Relaxed structures: C6H9BrN2S2

In C6H9BrN2S2, every S atom was replaced by Se or Te. Each began in the structure of C6H9BrN2S2, and the atoms and the lattice relaxed within its symmetry.

C6H9BrN2S2 (C2/c), relaxed in HSE06+D3 (VASP):
{"group": "C2/c", "cell": {"a": 21.108, "b": 7.759, "c": 11.354, "beta": 93.25}, "sites": [["Br", "8f", 0.1514, 0.3542, 0.0587], ["C", "8f", 0.0356, 0.3072, 0.4404], ["C", "8f", 0.0723, 0.2096, 0.3512], ["C", "8f", 0.1069, 0.2224, 0.6454], ["C", "8f", 0.1435, 0.2057, 0.378], ["C", "8f", 0.1666, 0.0963, 0.4823], ["C", "8f", 0.1994, 0.2443, 0.7731], ["H", "8f", 0.0149, 0.3184, 0.0863], ["H", "8f", 0.0534, 0.0788, 0.3407], ["H", "8f", 0.0551, 0.4359, 0.4565], ["H", "8f", 0.0638, 0.2743, 0.2662], ["H", "8f", 0.142, 0.0279, 0.985], ["H", "8f", 0.1622, 0.3362, 0.3886], ["H", "8f", 0.1655, 0.153, 0.3011], ["H", "8f", 0.2171, 0.069, 0.4795], ["H", "8f", 0.2354, 0.2584, 0.8447], ["N", "8f", 0.1602, 0.1746, 0.5986], ["N", "8f", 0.2131, 0.1883, 0.6702], ["S", "8f", 0.031, 0.2072, 0.5834], ["S", "8f", 0.1211, 0.288, 0.7871]]}

C6H9BrN2S2 (C2/c), relaxed in rVV10 (our DFT code):
{"group": "C2/c", "cell": {"a": 20.978, "b": 7.626, "c": 11.323, "beta": 92.54}, "sites": [["Br", "8f", 0.1516, 0.3592, 0.0609], ["C", "8f", 0.0339, 0.3084, 0.437], ["C", "8f", 0.0718, 0.2086, 0.3472], ["C", "8f", 0.1061, 0.2224, 0.6451], ["C", "8f", 0.1439, 0.2054, 0.3735], ["C", "8f", 0.1673, 0.0931, 0.4784], ["C", "8f", 0.2004, 0.2444, 0.773], ["H", "8f", 0.0172, 0.3186, 0.089], ["H", "8f", 0.053, 0.0742, 0.3374], ["H", "8f", 0.0535, 0.4402, 0.4533], ["H", "8f", 0.0635, 0.2742, 0.2612], ["H", "8f", 0.1424, 0.0341, 0.9818], ["H", "8f", 0.1624, 0.3395, 0.3839], ["H", "8f", 0.1666, 0.1518, 0.2956], ["H", "8f", 0.2185, 0.0656, 0.4748], ["H", "8f", 0.2365, 0.2582, 0.8449], ["N", "8f", 0.1604, 0.1733, 0.5966], ["N", "8f", 0.2146, 0.1871, 0.6687], ["S", "8f", 0.0289, 0.206, 0.584], ["S", "8f", 0.1203, 0.2901, 0.7901]]}

C6H9BrN2S2 (C2/c), relaxed in r2SCAN+D3(BJ) (our DFT code):
{"group": "C2/c", "cell": {"a": 21.027, "b": 7.615, "c": 11.274, "beta": 92.58}, "sites": [["Br", "8f", 0.1522, 0.3575, 0.0612], ["C", "8f", 0.035, 0.3099, 0.4383], ["C", "8f", 0.0721, 0.2102, 0.3483], ["C", "8f", 0.1064, 0.2237, 0.6453], ["C", "8f", 0.1436, 0.2075, 0.3746], ["C", "8f", 0.1667, 0.0957, 0.4793], ["C", "8f", 0.1996, 0.2451, 0.7728], ["H", "8f", 0.0157, 0.3206, 0.0875], ["H", "8f", 0.0535, 0.0767, 0.3384], ["H", "8f", 0.0545, 0.441, 0.4545], ["H", "8f", 0.0638, 0.2759, 0.2627], ["H", "8f", 0.1417, 0.0301, 0.9825], ["H", "8f", 0.162, 0.3407, 0.3852], ["H", "8f", 0.166, 0.154, 0.297], ["H", "8f", 0.2173, 0.0677, 0.4757], ["H", "8f", 0.2354, 0.2591, 0.8445], ["N", "8f", 0.1602, 0.1752, 0.5971], ["N", "8f", 0.2135, 0.189, 0.6685], ["S", "8f", 0.0302, 0.2077, 0.5839], ["S", "8f", 0.1205, 0.2899, 0.7895]]}

C6H9BrN2Se2 (C2/c), relaxed in rVV10 (our DFT code):
{"group": "C2/c", "cell": {"a": 21.539, "b": 7.701, "c": 11.581, "beta": 92.62}, "sites": [["Br", "8f", 0.1506, 0.3541, 0.0627], ["C", "8f", 0.0355, 0.3112, 0.4277], ["C", "8f", 0.076, 0.216, 0.3446], ["C", "8f", 0.1079, 0.2221, 0.6464], ["C", "8f", 0.1456, 0.2123, 0.3783], ["C", "8f", 0.1663, 0.0989, 0.4815], ["C", "8f", 0.2057, 0.244, 0.7696], ["H", "8f", 0.0135, 0.3205, 0.1026], ["H", "8f", 0.0535, 0.4407, 0.4505], ["H", "8f", 0.0584, 0.083, 0.33], ["H", "8f", 0.0712, 0.2832, 0.2604], ["H", "8f", 0.1402, 0.024, 0.9839], ["H", "8f", 0.1636, 0.3447, 0.3915], ["H", "8f", 0.1696, 0.1605, 0.3039], ["H", "8f", 0.2157, 0.0664, 0.4783], ["H", "8f", 0.244, 0.2541, 0.8347], ["N", "8f", 0.1605, 0.1783, 0.5978], ["N", "8f", 0.215, 0.1916, 0.6652], ["Se", "8f", 0.0262, 0.1945, 0.5806], ["Se", "8f", 0.1221, 0.293, 0.8023]]}

C6H9BrN2Se2 (C2/c), held on the lattice of C6H9BrN2S2, relaxed in HSE06+D3 (VASP):
{"group": "C2/c", "cell": {"a": 21.128, "b": 7.742, "c": 11.344, "beta": 93.31}, "sites": [["Br", "8f", 0.1522, 0.3598, 0.0604], ["C", "8f", 0.0357, 0.3089, 0.4263], ["C", "8f", 0.0751, 0.2101, 0.3426], ["C", "8f", 0.1079, 0.2214, 0.6459], ["C", "8f", 0.1455, 0.2019, 0.3772], ["C", "8f", 0.1658, 0.0916, 0.4832], ["C", "8f", 0.2059, 0.2445, 0.7718], ["H", "8f", 0.0138, 0.3231, 0.1052], ["H", "8f", 0.0553, 0.4361, 0.4478], ["H", "8f", 0.0559, 0.08, 0.3289], ["H", "8f", 0.0706, 0.2752, 0.2569], ["H", "8f", 0.1391, 0.0291, 0.9861], ["H", "8f", 0.165, 0.3316, 0.389], ["H", "8f", 0.1689, 0.147, 0.3026], ["H", "8f", 0.2158, 0.0575, 0.4809], ["H", "8f", 0.2447, 0.2558, 0.8384], ["N", "8f", 0.1606, 0.1729, 0.5991], ["N", "8f", 0.2151, 0.1866, 0.6678], ["Se", "8f", 0.0258, 0.1983, 0.5788], ["Se", "8f", 0.1225, 0.2974, 0.7997]]}

C6H9BrN2Se2 (C2/c), held on the lattice of C6H9BrN2S2, relaxed in rVV10 (our DFT code):
{"group": "C2/c", "cell": {"a": 21.029, "b": 7.601, "c": 11.331, "beta": 92.74}, "sites": [["Br", "8f", 0.1518, 0.3642, 0.0635], ["C", "8f", 0.0342, 0.3088, 0.4226], ["C", "8f", 0.0745, 0.2067, 0.3389], ["C", "8f", 0.1078, 0.2224, 0.6453], ["C", "8f", 0.1458, 0.2011, 0.3726], ["C", "8f", 0.1671, 0.089, 0.4793], ["C", "8f", 0.2077, 0.2462, 0.7711], ["H", "8f", 0.0159, 0.3214, 0.1081], ["H", "8f", 0.0538, 0.4392, 0.4443], ["H", "8f", 0.0556, 0.0725, 0.3261], ["H", "8f", 0.07, 0.272, 0.252], ["H", "8f", 0.1407, 0.0356, 0.9833], ["H", "8f", 0.1648, 0.3348, 0.384], ["H", "8f", 0.1699, 0.1458, 0.2971], ["H", "8f", 0.2178, 0.0562, 0.476], ["H", "8f", 0.2468, 0.2574, 0.8378], ["N", "8f", 0.1613, 0.1723, 0.597], ["N", "8f", 0.217, 0.1863, 0.666], ["Se", "8f", 0.0239, 0.1953, 0.5795], ["Se", "8f", 0.1224, 0.3013, 0.8024]]}
